Relaxed structures: Ag3Cu3Sn2

Biaxial strain was applied to Ag3Cu3Sn2 in the (001) plane. Positive strain is tensile. Indices refer to the conventional cell of the ordered crystal (Pmm2). The atoms and the rest of the lattice relaxed, so that the only stress is the imposed one.

Ag3Cu3Sn2 (Pmm2), -0.75% biaxial strain in the (001) plane, relaxed in PBEsol (VASP):
{"group": "Pmm2", "cell": {"a": 4.456, "b": 5.757, "c": 5.012}, "sites": [["Ag", "1c", 0.5, 0, 0.6871], ["Ag", "2g", 0, 0.2584, 0.851], ["Cu", "1b", 0, 0.5, 0.3173], ["Cu", "2h", 0.5, 0.2671, 0.1659], ["Sn", "1a", 0, 0, 0.3251], ["Sn", "1d", 0.5, 0.5, 0.6368]]}

Ag3Cu3Sn2 (Pmm2), +0.75% biaxial strain in the (001) plane, relaxed in PBEsol (VASP):
{"group": "Pmm2", "cell": {"a": 4.524, "b": 5.844, "c": 4.903}, "sites": [["Ag", "1c", 0.5, 0, 0.6875], ["Ag", "2g", 0, 0.2594, 0.8468], ["Cu", "1b", 0, 0.5, 0.3214], ["Cu", "2h", 0.5, 0.269, 0.166], ["Sn", "1a", 0, 0, 0.3222], ["Sn", "1d", 0.5, 0.5, 0.6433]]}

Ag3Cu3Sn2 (Pmm2), +1.5% biaxial strain in the (001) plane, relaxed in PBEsol (VASP) (doubtful):
{"group": "Pmm2", "cell": {"a": 4.557, "b": 5.888, "c": 4.856}, "sites": [["Ag", "1c", 0.5, 0, 0.6876], ["Ag", "2g", 0, 0.2598, 0.845], ["Cu", "1b", 0, 0.5, 0.3227], ["Cu", "2h", 0.5, 0.27, 0.1661], ["Sn", "1a", 0, 0, 0.3212], ["Sn", "1d", 0.5, 0.5, 0.6464]]}

Ag3Cu3Sn2 (Pmm2), +1.5% biaxial strain in the (001) plane, other dimensions held, relaxed in PBEsol (VASP):
{"group": "Pmm2", "cell": {"a": 4.557, "b": 5.888, "c": 4.957}, "sites": [["Ag", "1c", 0.5, 0, 0.6897], ["Ag", "2g", 0, 0.2596, 0.848], ["Cu", "1b", 0, 0.5, 0.3203], ["Cu", "2h", 0.5, 0.2713, 0.1647], ["Sn", "1a", 0, 0, 0.3227], ["Sn", "1d", 0.5, 0.5, 0.6417]]}
